Relaxed structures: Ba4MgAgSn4

Shear strain was applied to Ba4MgAgSn4 between [100] and [010]. The strain is the decrease of the right angle between them, in hundredths of a radian. Indices refer to the conventional cell of the ordered crystal (Cm). Only the atoms relaxed in the strained cells.

Ba4MgAgSn4 (Cm), relaxed in r2SCAN (VASP):
{"group": "Cm", "cell": {"a": 12.354, "b": 5.176, "c": 12.501, "beta": 119.29}, "sites": [["Ag", "2a", 0.3894, 0, 0.1575], ["Ba", "2a", 0.0798, 0, 0.3895], ["Ba", "2a", 0.1887, 0.5, 0.1677], ["Ba", "2a", 0.3159, 0, 0.8362], ["Ba", "2a", 0.4114, 0.5, 0.6012], ["Mg", "2a", 0.1322, 0.5, 0.8569], ["Sn", "2a", 0.0706, 0, 0.9362], ["Sn", "2a", 0.1216, 0.5, 0.6131], ["Sn", "2a", 0.3749, 0, 0.3838], ["Sn", "2a", 0.4154, 0.5, 0.058]]}

Ba4MgAgSn4 (Cm), +2.25% shear strain between [100] and [010], relaxed in r2SCAN (VASP):
10
Lattice="-6.1475 2.519 0.024 -6.2064 -2.6563 0.0242 6.1588 0.069 10.8787" pbc="T T T"
Sn -11.087 -0.116 0.738
Mg -3.663 -0.033 1.575
Ba -7.442 -0.092 1.816
Sn -2.291 -0.041 4.228
Ba 1.361 0.036 4.341
Ba -7.609 -0.104 6.687
Sn -3.927 -0.03 6.733
Ba 1.28 0.023 9.069
Ag -2.355 -0.033 9.195
Sn 4.756 0.048 10.254

Ba4MgAgSn4 (Cm), +2.25% shear strain between [100] and [010], relaxed in PBEsol (VASP):
10
Lattice="-6.0174 2.4948 -0.0002 -6.0751 -2.6308 -0.0002 6.0705 0.0683 10.6964" pbc="T T T"
Sn -10.766 -0.113 0.601
Mg -3.547 -0.036 1.52
Ba -7.227 -0.094 1.765
Sn -2.192 -0.042 4.139
Ba 1.38 0.034 4.255
Ba -7.435 -0.104 6.53
Sn -3.826 -0.03 6.617
Ba 1.211 0.024 8.866
Ag -2.4 -0.029 9.125
Sn 4.692 0.049 10.063

Ba4MgAgSn4 (Cm), +4.5% shear strain between [100] and [010], relaxed in r2SCAN (VASP):
10
Lattice="-6.118 2.4503 0.0238 -6.2358 -2.725 0.0243 6.1588 0.1379 10.8787" pbc="T T T"
Sn -11.084 -0.232 0.733
Mg -3.664 -0.066 1.578
Ba -7.446 -0.186 1.815
Sn -2.291 -0.082 4.229
Ba 1.36 0.072 4.34
Ba -7.608 -0.208 6.688
Sn -3.927 -0.059 6.732
Ba 1.284 0.046 9.07
Ag -2.355 -0.066 9.193
Sn 4.756 0.095 10.256

Ba4MgAgSn4 (Cm), +4.5% shear strain between [100] and [010], relaxed in PBEsol (VASP):
10
Lattice="-5.9886 2.4267 -0.0002 -6.1039 -2.6988 -0.0002 6.0705 0.1366 10.6964" pbc="T T T"
Sn -10.763 -0.225 0.597
Mg -3.55 -0.071 1.524
Ba -7.233 -0.189 1.765
Sn -2.191 -0.083 4.139
Ba 1.379 0.071 4.255
Ba -7.434 -0.208 6.531
Sn -3.826 -0.059 6.615
Ba 1.216 0.05 8.866
Ag -2.398 -0.059 9.122
Sn 4.691 0.096 10.066

Ba4MgAgSn4 (Cm), +6.75% shear strain between [100] and [010], relaxed in r2SCAN (VASP):
10
Lattice="-6.0886 2.3816 0.0237 -6.2653 -2.7937 0.0244 6.1588 0.2069 10.8787" pbc="T T T"
Sn -11.079 -0.346 0.726
Mg -3.667 -0.098 1.584
Ba -7.455 -0.28 1.815
Sn -2.289 -0.123 4.23
Ba 1.359 0.108 4.338
Ba -7.606 -0.312 6.691
Sn -3.928 -0.088 6.729
Ba 1.29 0.071 9.07
Ag -2.355 -0.099 9.19
Sn 4.754 0.142 10.261

Ba4MgAgSn4 (Cm), +6.75% shear strain between [100] and [010], relaxed in PBEsol (VASP):
10
Lattice="-5.9598 2.3587 -0.0002 -6.1327 -2.7669 -0.0002 6.0705 0.2049 10.6964" pbc="T T T"
Sn -10.758 -0.336 0.59
Mg -3.556 -0.105 1.531
Ba -7.242 -0.286 1.765
Sn -2.19 -0.125 4.141
Ba 1.377 0.107 4.253
Ba -7.431 -0.312 6.533
Sn -3.826 -0.088 6.612
Ba 1.223 0.077 8.865
Ag -2.395 -0.089 9.117
Sn 4.688 0.142 10.072
